Relaxed structures: Ti2SiGe3

Films of Ti2SiGe3 with (100) faces were cut to different thicknesses. Each has the bulk's composition, and bare surfaces. Indices refer to the conventional cell of the ordered crystal (C2). The in-plane lattice was held at the bulk's, and all atoms relaxed.

Ti2SiGe3 (C2), relaxed in LDA (CP2K):
{"group": "C2", "cell": {"a": 4.909, "b": 8.397, "c": 4.941, "beta": 119.77}, "sites": [["Ge", "2a", 0, 0.1701, 0], ["Ge", "2a", 0, 0.8334, 0], ["Ge", "2b", 0, 0.5799, 0.5], ["Si", "2b", 0, 0.918, 0.5], ["Ti", "2a", 0, 0.4991, 0], ["Ti", "2b", 0, 0.2495, 0.5]]}

The (100) surface of Ti2SiGe3 (C2), 4.3 Å film, relaxed in LDA (CP2K):
12
Lattice="4.941 0 0 0 8.3957 0 0 0 15.1741" pbc="T T F"
Ge 3.334 5.954 6.148
Si 0.429 4.516 6.395
Ge 1.301 7.938 6.434
Ge 3.726 2.557 6.561
Ti 1.265 2.068 6.858
Ti 3.819 0.056 7.091
Ti 2.411 4.254 8.084
Ti 0.024 6.265 8.316
Ge 2.504 6.754 8.614
Ge 4.929 3.74 8.74
Si 0.86 0.318 8.779
Ge 2.896 1.756 9.026

The (100) surface of Ti2SiGe3 (C2), 6.5 Å film, relaxed in LDA (CP2K):
18
Lattice="4.941 0 0 0 8.3957 0 0 0 17.3482" pbc="T T F"
Ge 3.68 2.684 6.393
Ge 1.195 7.855 6.437
Ge 3.483 5.751 6.532
Ti 3.705 0.035 6.634
Ti 1.228 2.092 6.619
Si 0.952 4.717 6.696
Si 0.036 0.676 8.674
Ge 2.506 1.416 8.674
Ge 0.036 3.394 8.674
Ti 2.506 4.171 8.674
Ti 0.036 6.324 8.674
Ge 2.506 7.015 8.674
Ti 1.308 0.035 10.714
Ti 3.785 2.092 10.729
Si 4.061 4.717 10.652
Ge 1.53 5.751 10.817
Ge 3.818 7.855 10.911
Ge 1.333 2.684 10.955

The (100) surface of Ti2SiGe3 (C2), 8.7 Å film, relaxed in LDA (CP2K):
24
Lattice="4.941 0 0 0 8.3957 0 0 0 19.5223" pbc="T T F"
Ge 3.534 5.791 6.39
Ge 3.724 2.652 6.517
Ge 1.209 7.921 6.499
Si 0.848 4.638 6.638
Ti 3.728 0.052 6.706
Ti 1.268 2.101 6.728
Ti 2.518 4.217 8.563
Ti 0.039 6.295 8.572
Ge 2.487 6.97 8.567
Si 0.147 0.693 8.756
Ge 2.608 1.403 8.776
Ge 0.023 3.444 8.758
Ge 1.187 5.601 10.747
Si 3.648 4.891 10.766
Ge 3.772 7.642 10.765
Ti 1.277 0.019 10.959
Ti 3.756 2.097 10.951
Ge 1.308 2.772 10.955
Ti 0.067 4.25 12.816
Ti 2.527 6.299 12.794
Si 2.947 0.44 12.885
Ge 2.586 3.723 13.023
Ge 0.071 6.849 13.006
Ge 0.261 1.593 13.133
